PtPdAuGa (P4mm)

This crystal was derived from PtPdAgGa (P4mm) by replacing Ag by Au.

We optimised the atoms and lattice with plane-wave r2SCAN in our DFT code, keeping the symmetry. For comparison we relaxed it with the hybrid HSE06 (our DFT code), PBEsol (our DFT code) and the machine-learned potential PET-OMAD-S.

Computing times, on virtual CPUs of a shared AMD EPYC server
Method | k-points | One run
r2SCAN (our DFT code) | 13×13×6 | 47 s on 1 CPU
r2SCAN (VASP) | 13×13×6 | not given
PBEsol (our DFT code) | 13×13×6 | 33 s on 1 CPU
r2SCAN+SOC (our DFT code) | 13×13×6 | 92 s on 1 CPU
HSE06 (our DFT code) | 11×11×5 | 54 s on 4 CPUs
HSEsol (our DFT code) | 11×11×5 | 52 s on 4 CPUs
PET-OMAD-S | n/a | under 1 s on 1 CPU
PBEsol+DMFT (w2dynamics) | 20×20×8 | not given
One run is the wall time to compute the 4-atom cell from scratch, at fixed geometry with those k-points, plus any analysis of its bands, orbitals and charges, which differs between methods. DMFT's k-points and times are for primitive cells, which can have fewer atoms, and one run covers its bands and all the iterations of its loop.

HSE06 tends to make a metal's bands too wide and its moments too large, so a GGA is often nearer to measurement. The density of states is a broadened average over interpolated bands, and can be 20% or more from the value at the Fermi level itself.

The crystal is tetragonal (P4mm). Its primitive cell in JSON:
{"lattice_angstrom": [[2.9224, 0.0, 0.0], [0.0, 2.9224, 0.0], [0.0, 0.0, 7.1944]], "species": ["Ga", "Pd", "Au", "Pt"], "fractional": [[0.5, 0.5, 0.2176], [0.0, 0.0, 0.0001], [0.5, 0.5, 0.7221], [0.0, 0.0, 0.4361]]}

At 0 K, PBEsol finds no imaginary vibration at the zone centre.

Formation energy (eV/atom): r2SCAN gives −0.430, HSE06 gives −0.543, PBEsol gives −0.422, PET-OMAD-S gives −0.423
Volume per atom (Å³): r2SCAN gives 15.36, HSE06 gives 15.36, PBEsol gives 15.05, PET-OMAD-S gives 15.03
Bulk modulus (GPa): r2SCAN gives 180, HSE06 gives 175, PBEsol gives 195, PET-OMAD-S gives 180
Density of states at E_F (states/eV per atom): r2SCAN gives 0.27, HSE06 gives 0.23, PBEsol gives 0.28
Shear modulus (GPa): r2SCAN gives 44, HSE06 gives 48, PBEsol gives 49, PET-OMAD-S gives 46
Debye temperature from elasticity (K): r2SCAN gives 228, HSE06 gives 239, PBEsol gives 240, PET-OMAD-S gives 234

It has no band gap in r2SCAN. It has none in HSE06 or HSEsol either. VdW-DF2 in the program VASP disagrees on the volume per atom, giving 17.59 Å³. Dynamical mean-field theory (PBEsol+DMFT in w2dynamics; U = 5.1 eV and J = 0.7 eV on Pd d) describes the paramagnet at 600 K. Such results depend on U and J. The paramagnet is a Fermi liquid. It has a mass enhancement of 1.0 and no large unscreened d moment.